Crystal record: Nb2RuAl3 (P63/mmc)

The starting structure is a calculated one from the Alexandria database (agm002133927).

Structure relaxed by r2SCAN in our DFT code. Also run on that structure: the hybrid HSE06 (our DFT code). Relaxed separately: PBEsol (our DFT code).

Computing times, on virtual CPUs of a shared AMD EPYC server
Method | k-points | One run
r2SCAN (our DFT code) | 7×7×4 | 30 s on 1 CPU
r2SCAN (VASP) | 7×7×4 | not given
PBEsol (our DFT code) | 7×7×4 | 24 s on 1 CPU
MGGAC (VASP) | 7×7×4 | not given
r2SCAN+SOC (our DFT code) | 7×7×4 | 51 s on 2 CPUs
HSE06 (our DFT code) | 7×7×4 | 42 s on 6 CPUs
PBEsol+DMFT (w2dynamics) | 8×8×4 | not given
One run is the wall time to compute the 12-atom cell from scratch, at fixed geometry with those k-points, plus any analysis of its bands, orbitals and charges, which differs between methods. DMFT's k-points and times are for primitive cells, which can have fewer atoms, and one run covers its bands and all the iterations of its loop.

HSE06 tends to make a metal's bands too wide and its moments too large, so a GGA is often nearer to measurement. The density of states is a broadened average over interpolated bands, and can be 20% or more from the value at the Fermi level itself.

Formation energy (eV/atom): r2SCAN gives −0.541, PBEsol gives −0.460
Volume per atom (Å³): r2SCAN gives 15.45, PBEsol gives 15.25
Bulk modulus (GPa): PBEsol gives 178
Density of states within 0.4 eV of E_F (states/eV per atom): r2SCAN gives 0.62, HSE06 gives 0.51, PBEsol gives 0.66
Shear modulus (GPa): PBEsol gives 95
Debye temperature from elasticity (K): PBEsol gives 504

It has no band gap in r2SCAN, and the states at the Fermi level are mainly Nb d and Ru d. It has none in HSE06 either. The machine-learned potential MACE-MPA-0 disagrees on the shear modulus, giving 71 GPa. Dynamical mean-field theory (PBEsol+DMFT in w2dynamics; U = 3 eV and J = 0.48 eV on Nb d; U = 4.7 eV and J = 0.62 eV on Ru d) describes the paramagnet at 600 K. Such results depend on U and J. The paramagnet is a Fermi liquid. It has a mass enhancement of 1.1 and no large unscreened d moment.

The measured lattice constant a is 5.107 Å (Cerba et al., 1993), while r2SCAN gives 5.177 Å. The measured lattice constant c is 8.329 Å (Cerba et al., 1993), while r2SCAN gives 7.988 Å. The measured volume per atom is 15.68 Å³ (Cerba et al., 1993), while r2SCAN gives 15.45 Å³.

At 0 K, PBEsol finds no imaginary vibration at the zone centre.

The crystal is hexagonal (P63/mmc). Its primitive cell in extended XYZ format, in Å:
12
Lattice="5.177 0 0 -2.5885 4.4834 0 0 0 7.9882" pbc="T T T"
Al 2.588 2.972 1.997
Al 0 1.512 5.991
Al -1.279 3.728 5.991
Al 3.868 0.756 1.997
Al 1.309 0.756 1.997
Al 1.279 3.728 5.991
Nb 0 2.989 0.57
Nb 2.588 1.494 7.419
Nb 2.588 1.494 4.564
Nb 0 2.989 3.425
Ru 0 0 0
Ru 0 0 3.994